In3Al5 (P2/m)

This crystal was modelled from Cd3Al5 (P2/m; itself made from Al by substitution) by replacing Cd by In.

r2SCAN: meta-GGA DFT (VASP), gave the structure
PBEsol: plane-wave DFT (VASP), relaxed for itself

Computing times, on virtual CPUs of a shared Intel Xeon server
Method | k-points | One run
r2SCAN (VASP) | 7×12×4 | not given
r2SCAN (GPAW) | 7×12×4 | 3.1 min on 8 CPUs
PBEsol (VASP) | 7×12×4 | not given
LAK (VASP) | 7×12×4 | not given
One run is the wall time to compute the 8-atom cell from scratch, at fixed geometry with those k-points, plus any analysis of its bands, orbitals and charges, which differs between methods.

The cell's proportions changed by 32% as it relaxed. A machine-learned potential finds that this structure, once disturbed, distorts and gains at least 14 meV per atom. The density of states is a broadened average over interpolated bands, and can be 20% or more from the value at the Fermi level itself.

data_In3Al5
_symmetry_space_group_name_H-M 'P2/m'
_symmetry_Int_Tables_number 10
_cell_length_a 5.229
_cell_length_b 3.036
_cell_length_c 10.35
_cell_angle_alpha 90
_cell_angle_beta 103.33
_cell_angle_gamma 90
loop_
_atom_site_label
_atom_site_fract_x
_atom_site_fract_y
_atom_site_fract_z
Al1 0 0 0
Al2 0.4401 0 0.2205
Al3 0 0 0.5
Al4 0.5 0.5 0
In1 0.0489 0.5 0.7546
In2 0.5 0.5 0.5

In r2SCAN it is unstable against its elements.

Property | r2SCAN | PBEsol
Formation energy (eV/atom) | 0.190 | 0.140
Volume per atom (Å³) | 19.99 | 19.94
Density of states at E_F (states/eV per atom) | 0.37 | 0.39

It has no band gap in r2SCAN. With 9×15×5 k-points in place of 7×12×4, r2SCAN gives a density of states at E_F of 0.40 states/eV per atom. The machine-learned potential SevenNet-0 has no result, as it relaxes the parent to another structure.